Relaxed structures: RuMnO4

Films of RuMnO4 with (010) faces were cut to different thicknesses. Each has the bulk's composition, and bare surfaces. Indices refer to the conventional cell of the ordered crystal (Cmmm). On the tetragonal axes of the simpler crystal in which Mn and Ru aren't told apart, (010) is of the type {110}. The in-plane lattice was held at the bulk's, and all atoms relaxed.

RuMnO4 (Cmmm), spin-polarized, relaxed in PBE (Quantum ESPRESSO) (doubtful):
{"group": "Cmmm", "cell": {"a": 6.353, "b": 6.436, "c": 2.968}, "sites": [["Mn", "2c", 0, 0.5, 0.5], ["O", "4g", 0.1922, 0.5, 0], ["O", "4j", 0, 0.2034, 0.5], ["Ru", "2a", 0, 0, 0]]}
